Relaxed structures: Ga4Te2SeS

One point defect at a time was put into Ga4Te2SeS: Ga vacancy (site 1 of 4); Ga vacancy (site 4 of 4). The perfect cell has 32 atoms. Its lattice was held, and the atoms relaxed.

A neutral Ga vacancy (site 1 of 4) in Ga4Te2SeS (P3m1), 32-atom cell, spin-polarized, relaxed in PBE+D3(BJ) (GPAW):
31
Lattice="3.8973 -6.7503 0 -7.7946 0 0 0 0 -16.1223" pbc="T T T"
Te -1.991 -5.681 -14.81
Te -3.969 -2.241 -14.65
Te 1.747 -5.811 -14.263
Te -0.453 -2.085 -14.013
Ga -3.901 -4.529 -13.433
Ga -5.875 -1.106 -13.301
Ga -0.252 -4.544 -13.152
Ga -1.973 -0.83 -12.109
Ga -3.655 -4.554 -11.016
Ga -5.82 -1.114 -10.856
Ga 0.004 -4.531 -10.735
Te -3.442 -2.094 -10.158
Te 2.144 -5.835 -9.92
Te 0.087 -2.258 -9.49
Te -1.908 -5.681 -9.357
Se -3.898 -4.496 -6.29
Se 0.011 -4.505 -6.295
Se -5.833 -1.131 -6.28
Se -1.953 -1.127 -6.301
Ga -1.941 -5.624 -5.164
Ga 1.953 -5.632 -5.161
Ga -0.002 -2.252 -5.173
Ga -3.888 -2.252 -5.145
Ga -1.949 -5.623 -2.693
Ga 1.949 -5.631 -2.691
Ga -3.893 -2.252 -2.676
Ga -0.005 -2.252 -2.703
S -3.902 -4.507 -1.733
S 0.007 -4.496 -1.733
S -5.856 -1.129 -1.747
S -1.94 -1.126 -1.725

A neutral Ga vacancy (site 4 of 4) in Ga4Te2SeS (P3m1), 32-atom cell, spin-polarized, relaxed in PBE+D3(BJ) (GPAW):
31
Lattice="3.8973 -6.7503 0 -7.7946 0 0 0 0 -16.1223" pbc="T T T"
Te -2.03 -5.628 -14.874
Te -3.943 -2.311 -14.723
Te -0.281 -2.32 -14.318
Te 1.85 -6.093 -14.072
Ga -5.884 -1.107 -13.496
Ga -3.908 -4.526 -13.368
Ga -0.179 -4.687 -13.214
Ga -1.705 -1.271 -12.151
Ga -5.778 -0.882 -11.079
Ga -3.884 -4.475 -10.923
Ga -0.036 -4.475 -10.797
Te -3.542 -1.928 -10.219
Te -0.085 -1.973 -9.975
Te 1.977 -5.543 -9.56
Te -1.988 -5.555 -9.42
Se -0.011 -4.488 -6.358
Se -5.855 -1.127 -6.354
Se -1.965 -1.127 -6.365
Se -3.909 -4.485 -6.343
Ga -1.956 -5.618 -5.227
Ga 1.934 -5.625 -5.236
Ga -3.907 -2.24 -5.209
Ga -0.017 -2.242 -5.224
Ga -1.96 -5.626 -2.756
Ga 1.932 -5.627 -2.767
Ga -0.018 -2.246 -2.754
Ga -3.91 -2.244 -2.739
S -3.918 -4.506 -1.81
S -0.006 -4.496 -1.796
S -5.868 -1.125 -1.796
S -1.958 -1.116 -1.788
